Relaxed structures: Nb2AsP

Biaxial strain was applied to Nb2AsP in the (001) plane. Positive strain is tensile. Indices refer to the conventional cell of the ordered crystal (Pc). On the tetragonal axes of the simpler crystal in which As and P aren't told apart, (001) is of the type {001}. The atoms and the rest of the lattice relaxed, so that the only stress is the imposed one.

Nb2AsP (Pc), -0.75% biaxial strain in the (001) plane, relaxed in PBE (VASP):
{"group": "Pc", "cell": {"a": 4.787, "b": 4.787, "c": 6.303, "beta": 112.29}, "sites": [["As", "2a", 0.9133, 0.1225, 0.3319], ["Nb", "2a", 0.0067, 0.3803, 0.0009], ["Nb", "2a", 0.4943, 0.1314, 0.4999], ["P", "2a", 0.4204, 0.3729, 0.8367]]}

Nb2AsP (Pc), -1.5% biaxial strain in the (001) plane, relaxed in PBE (VASP):
{"group": "Pc", "cell": {"a": 4.751, "b": 4.75, "c": 6.341, "beta": 111.98}, "sites": [["As", "2a", 0.9129, 0.1225, 0.331], ["Nb", "2a", 0.0068, 0.38, 0.0018], ["Nb", "2a", 0.4949, 0.1311, 0.5005], ["P", "2a", 0.4201, 0.3728, 0.8362]]}

Nb2AsP (Pc), -2.25% biaxial strain in the (001) plane, relaxed in PBE (VASP):
{"group": "Pc", "cell": {"a": 4.715, "b": 4.714, "c": 6.377, "beta": 111.69}, "sites": [["As", "2a", 0.9124, 0.1226, 0.3301], ["Nb", "2a", 0.007, 0.3797, 0.0027], ["Nb", "2a", 0.4955, 0.1309, 0.5012], ["P", "2a", 0.4198, 0.3728, 0.8355]]}

Nb2AsP (Pc), -2.25% biaxial strain in the (001) plane, other dimensions held, relaxed in PBE (VASP):
{"group": "Pc", "cell": {"a": 4.715, "b": 4.714, "c": 6.252, "beta": 112.13}, "sites": [["As", "2a", 0.9129, 0.1224, 0.3313], ["Nb", "2a", 0.0067, 0.3802, 0.0014], ["Nb", "2a", 0.4946, 0.1312, 0.5002], ["P", "2a", 0.4205, 0.3727, 0.8366]]}
